Relaxed structures: Co3Al4

Biaxial strain was applied to Co3Al4 in the (001) plane. Positive strain is tensile. The atoms and the rest of the lattice relaxed, so that the only stress is the imposed one.

Co3Al4 (I4/mmm), spin-polarized, relaxed in PBEsol (VASP):
{"group": "I4/mmm", "cell": {"a": 2.991, "c": 19.291}, "sites": [["Al", "4e", 0, 0, 0.1552], ["Al", "4e", 0, 0, 0.4321], ["Co", "2a", 0, 0, 0], ["Co", "4e", 0, 0, 0.2894]]}

Co3Al4 (I4/mmm), spin-polarized, relaxed in rVV10 (our DFT code):
{"group": "I4/mmm", "cell": {"a": 3.036, "c": 19.385}, "sites": [["Al", "4e", 0, 0, 0.1538], ["Al", "4e", 0, 0, 0.4316], ["Co", "2a", 0, 0, 0], ["Co", "4e", 0, 0, 0.2897]]}

Co3Al4 (I4/mmm), -0.75% biaxial strain in the (001) plane, spin-polarized, relaxed in PBEsol (VASP):
{"group": "I4/mmm", "cell": {"a": 2.969, "c": 19.467}, "sites": [["Al", "4e", 0, 0, 0.1554], ["Al", "4e", 0, 0, 0.4325], ["Co", "2a", 0, 0, 0], ["Co", "4e", 0, 0, 0.2891]]}

Co3Al4 (I4/mmm), -0.75% biaxial strain in the (001) plane, spin-polarized, relaxed in rVV10 (our DFT code):
{"group": "I4/mmm", "cell": {"a": 3.014, "c": 19.557}, "sites": [["Al", "4e", 0, 0, 0.154], ["Al", "4e", 0, 0, 0.4319], ["Co", "2a", 0, 0, 0], ["Co", "4e", 0, 0, 0.2895]]}

Co3Al4 (I4/mmm), -0.75% biaxial strain in the (001) plane, spin-polarized, relaxed in r2SCAN (our DFT code) (doubtful):
{"group": "I4/mmm", "cell": {"a": 2.995, "c": 19.446}, "sites": [["Al", "4e", 0, 0, 0.153], ["Al", "4e", 0, 0, 0.4326], ["Co", "2a", 0, 0, 0], ["Co", "4e", 0, 0, 0.2864]]}

Co3Al4 (I4/mmm), +0.75% biaxial strain in the (001) plane, spin-polarized, relaxed in PBEsol (VASP):
{"group": "I4/mmm", "cell": {"a": 3.014, "c": 19.125}, "sites": [["Al", "4e", 0, 0, 0.155], ["Al", "4e", 0, 0, 0.4318], ["Co", "2a", 0, 0, 0], ["Co", "4e", 0, 0, 0.2896]]}

Co3Al4 (I4/mmm), +0.75% biaxial strain in the (001) plane, spin-polarized, relaxed in rVV10 (our DFT code):
{"group": "I4/mmm", "cell": {"a": 3.059, "c": 19.228}, "sites": [["Al", "4e", 0, 0, 0.1536], ["Al", "4e", 0, 0, 0.4313], ["Co", "2a", 0, 0, 0], ["Co", "4e", 0, 0, 0.2898]]}

Co3Al4 (I4/mmm), +0.75% biaxial strain in the (001) plane, spin-polarized, relaxed in r2SCAN (our DFT code) (doubtful):
{"group": "I4/mmm", "cell": {"a": 3.041, "c": 19.146}, "sites": [["Al", "4e", 0, 0, 0.1525], ["Al", "4e", 0, 0, 0.4321], ["Co", "2a", 0, 0, 0], ["Co", "4e", 0, 0, 0.2866]]}

Co3Al4 (I4/mmm), +1.5% biaxial strain in the (001) plane, spin-polarized, relaxed in PBEsol (VASP):
{"group": "I4/mmm", "cell": {"a": 3.036, "c": 18.968}, "sites": [["Al", "4e", 0, 0, 0.1549], ["Al", "4e", 0, 0, 0.4315], ["Co", "2a", 0, 0, 0], ["Co", "4e", 0, 0, 0.2898]]}

Co3Al4 (I4/mmm), +1.5% biaxial strain in the (001) plane, spin-polarized, relaxed in rVV10 (our DFT code):
{"group": "I4/mmm", "cell": {"a": 3.082, "c": 19.077}, "sites": [["Al", "4e", 0, 0, 0.1534], ["Al", "4e", 0, 0, 0.4311], ["Co", "2a", 0, 0, 0], ["Co", "4e", 0, 0, 0.2899]]}

Co3Al4 (I4/mmm), +1.5% biaxial strain in the (001) plane, spin-polarized, relaxed in r2SCAN (our DFT code) (doubtful):
{"group": "I4/mmm", "cell": {"a": 3.063, "c": 19.0}, "sites": [["Al", "4e", 0, 0, 0.1523], ["Al", "4e", 0, 0, 0.4318], ["Co", "2a", 0, 0, 0], ["Co", "4e", 0, 0, 0.2868]]}

Co3Al4 (I4/mmm), +1.5% biaxial strain in the (001) plane, other dimensions held, spin-polarized, relaxed in PBEsol (VASP):
{"group": "I4/mmm", "cell": {"a": 3.036, "c": 19.29}, "sites": [["Al", "4e", 0, 0, 0.1555], ["Al", "4e", 0, 0, 0.4318], ["Co", "2a", 0, 0, 0], ["Co", "4e", 0, 0, 0.2895]]}

Co3Al4 (I4/mmm), +1.5% biaxial strain in the (001) plane, other dimensions held, spin-polarized, relaxed in rVV10 (our DFT code):
{"group": "I4/mmm", "cell": {"a": 3.082, "c": 19.387}, "sites": [["Al", "4e", 0, 0, 0.1539], ["Al", "4e", 0, 0, 0.4314], ["Co", "2a", 0, 0, 0], ["Co", "4e", 0, 0, 0.2897]]}

Co3Al4 (I4/mmm), +1.5% biaxial strain in the (001) plane, other dimensions held, spin-polarized, relaxed in r2SCAN (our DFT code) (doubtful):
{"group": "I4/mmm", "cell": {"a": 3.063, "c": 19.291}, "sites": [["Al", "4e", 0, 0, 0.1527], ["Al", "4e", 0, 0, 0.4322], ["Co", "2a", 0, 0, 0], ["Co", "4e", 0, 0, 0.2864]]}
